Relaxed structures: TiWC

In TiWC, every W atom was replaced by Nb, Mo or Ta. Each began in the structure of TiWC, and the atoms and the lattice relaxed within its symmetry.

TiWC (P3m1), relaxed in revPBE (GPAW):
{"group": "P3m1", "cell": {"a": 3.019, "c": 4.851}, "sites": [["C", "1a", 0, 0, 0.0018], ["Ti", "1b", "1/3", "2/3", 0.2522], ["W", "1c", "2/3", "1/3", 0.7461]]}

TiWC (P3m1), relaxed in r2SCAN+SOC (our DFT code):
{"group": "P3m1", "cell": {"a": 2.997, "c": 4.816}, "sites": [["C", "1a", 0, 0, 0.0022], ["Ti", "1b", "1/3", "2/3", 0.2526], ["W", "1c", "2/3", "1/3", 0.7452]]}

TiNbC (P3m1), relaxed in r2SCAN (our DFT code):
{"group": "P3m1", "cell": {"a": 3.083, "c": 4.934}, "sites": [["C", "1a", 0, 0, 0.0062], ["Nb", "1c", "2/3", "1/3", 0.7486], ["Ti", "1b", "1/3", "2/3", 0.2452]]}

TiNbC (P3m1), relaxed in revPBE (GPAW):
{"group": "P3m1", "cell": {"a": 3.098, "c": 4.961}, "sites": [["C", "1a", 0, 0, 0.0051], ["Nb", "1c", "2/3", "1/3", 0.7503], ["Ti", "1b", "1/3", "2/3", 0.2446]]}

TiNbC (P3m1), relaxed in r2SCAN+SOC (our DFT code):
{"group": "P3m1", "cell": {"a": 3.083, "c": 4.934}, "sites": [["C", "1a", 0, 0, 0.0062], ["Nb", "1c", "2/3", "1/3", 0.7485], ["Ti", "1b", "1/3", "2/3", 0.2453]]}

TiMoC (P3m1), relaxed in r2SCAN (our DFT code):
{"group": "P3m1", "cell": {"a": 3.005, "c": 4.814}, "sites": [["C", "1a", 0, 0, 0.0016], ["Mo", "1c", "2/3", "1/3", 0.747], ["Ti", "1b", "1/3", "2/3", 0.2514]]}

TiMoC (P3m1), relaxed in revPBE (GPAW):
{"group": "P3m1", "cell": {"a": 3.025, "c": 4.839}, "sites": [["C", "1a", 0, 0, 0.0009], ["Mo", "1c", "2/3", "1/3", 0.7483], ["Ti", "1b", "1/3", "2/3", 0.2508]]}

TiMoC (P3m1), relaxed in r2SCAN+SOC (our DFT code):
{"group": "P3m1", "cell": {"a": 3.004, "c": 4.815}, "sites": [["C", "1a", 0, 0, 0.0016], ["Mo", "1c", "2/3", "1/3", 0.7469], ["Ti", "1b", "1/3", "2/3", 0.2514]]}

TiTaC (P3m1), relaxed in revPBE (GPAW):
{"group": "P3m1", "cell": {"a": 3.097, "c": 4.952}, "sites": [["C", "1a", 0, 0, 0.0049], ["Ta", "1c", "2/3", "1/3", 0.7487], ["Ti", "1b", "1/3", "2/3", 0.2464]]}

TiTaC (P3m1), relaxed in r2SCAN+SOC (our DFT code):
{"group": "P3m1", "cell": {"a": 3.073, "c": 4.911}, "sites": [["C", "1a", 0, 0, 0.0044], ["Ta", "1c", "2/3", "1/3", 0.7482], ["Ti", "1b", "1/3", "2/3", 0.2474]]}

TiTaC (P3m1), held on the lattice of TiWC, relaxed in r2SCAN (our DFT code):
{"group": "P3m1", "cell": {"a": 2.997, "c": 4.817}, "sites": [["C", "1a", 0, 0, 0.0062], ["Ta", "1c", "2/3", "1/3", 0.7421], ["Ti", "1b", "1/3", "2/3", 0.2517]]}

TiTaC (P3m1), held on the lattice of TiWC, relaxed in PBEsol (our DFT code):
{"group": "P3m1", "cell": {"a": 2.982, "c": 4.791}, "sites": [["C", "1a", 0, 0, 0.007], ["Ta", "1c", "2/3", "1/3", 0.742], ["Ti", "1b", "1/3", "2/3", 0.251]]}

TiTaC (P3m1), held on the lattice of TiWC, relaxed in revPBE (GPAW):
{"group": "P3m1", "cell": {"a": 3.019, "c": 4.851}, "sites": [["C", "1a", 0, 0, 0.0066], ["Ta", "1c", "2/3", "1/3", 0.7424], ["Ti", "1b", "1/3", "2/3", 0.2509]]}

TiTaC (P3m1), held on the lattice of TiWC, relaxed in r2SCAN+SOC (our DFT code):
{"group": "P3m1", "cell": {"a": 2.997, "c": 4.816}, "sites": [["C", "1a", 0, 0, 0.0062], ["Ta", "1c", "2/3", "1/3", 0.7423], ["Ti", "1b", "1/3", "2/3", 0.2516]]}

TiTaC (P3m1), held on the lattice of TiWC, relaxed in PBE (CP2K):
{"group": "P3m1", "cell": {"a": 3.005, "c": 4.832}, "sites": [["C", "1a", 0, 0, 0.0055], ["Ta", "1c", "2/3", "1/3", 0.7434], ["Ti", "1b", "1/3", "2/3", 0.2512]]}
